Relaxed structures: C

One point defect at a time was put into pure C: C vacancy (site 1 of 2); F interstitial; H interstitial. The perfect cell has 36 atoms. Its lattice was held, and the atoms relaxed.

A neutral C vacancy (site 1 of 2) in C (P63/mmc), 36-atom cell, spin-polarized, relaxed in rev-vdW-DF2 (VASP):
{"group": "R3m", "cell": {"a": 7.397, "c": 19.845}, "sites": [["C", "3a", 0, 0, 0.2497], ["C", "3a", 0, 0, 0.4166], ["C", "3a", 0, 0, 0.5834], ["C", "3a", 0, 0, 0.75], ["C", "3a", 0, 0, 0.917], ["C", "9b", 0.1111, 0.5555, 0.5834], ["C", "9b", 0.1111, 0.5555, 0.2501], ["C", "9b", 0.1111, 0.2222, 0.2499], ["C", "9b", 0.2189, 0.4378, 0.75], ["C", "9b", 0.2206, 0.1103, 0.4166], ["C", "9b", 0.2215, 0.1108, 0.75], ["C", "18c", 0, 0.3334, 0.9167], ["C", "18c", 0.0017, 0.3316, 0.0833]]}

A neutral F interstitial in C (P63/mmc), 36-atom cell, relaxed in rev-vdW-DF2 (VASP):
{"group": "R3m", "cell": {"a": 7.397, "c": 19.845}, "sites": [["C", "3a", 0, 0, 0.0333], ["C", "3a", 0, 0, 0.3619], ["C", "3a", 0, 0, 0.6983], ["C", "9b", 0.1106, 0.5553, 0.8501], ["C", "9b", 0.1107, 0.5554, 0.5209], ["C", "9b", 0.1108, 0.5554, 0.1889], ["C", "9b", 0.2197, 0.4395, 0.0383], ["C", "9b", 0.2219, 0.4439, 0.8497], ["C", "9b", 0.2219, 0.111, 0.0339], ["C", "9b", 0.222, 0.444, 0.188], ["C", "9b", 0.2221, 0.4442, 0.5218], ["C", "9b", 0.2222, 0.1111, 0.6998], ["C", "18c", 0.0002, 0.3329, 0.0349], ["F", "3a", 0, 0, 0.285]]}

A neutral H interstitial in C (P63/mmc), 36-atom cell, spin-polarized, relaxed in rev-vdW-DF2 (VASP):
{"group": "R3m", "cell": {"a": 7.397, "c": 19.845}, "sites": [["C", "3a", 0, 0, 0.0311], ["C", "3a", 0, 0, 0.3468], ["C", "3a", 0, 0, 0.6945], ["C", "9b", 0.111, 0.5555, 0.8584], ["C", "9b", 0.111, 0.2221, 0.8594], ["C", "9b", 0.1111, 0.2222, 0.5261], ["C", "9b", 0.2196, 0.4392, 0.0279], ["C", "9b", 0.2216, 0.1108, 0.031], ["C", "9b", 0.2221, 0.111, 0.5258], ["C", "9b", 0.2221, 0.4443, 0.8584], ["C", "9b", 0.2222, 0.4444, 0.3614], ["C", "9b", 0.2222, 0.1111, 0.8595], ["C", "18c", 0.0003, 0.3325, 0.0294], ["H", "3a", 0, 0, 0.29]]}
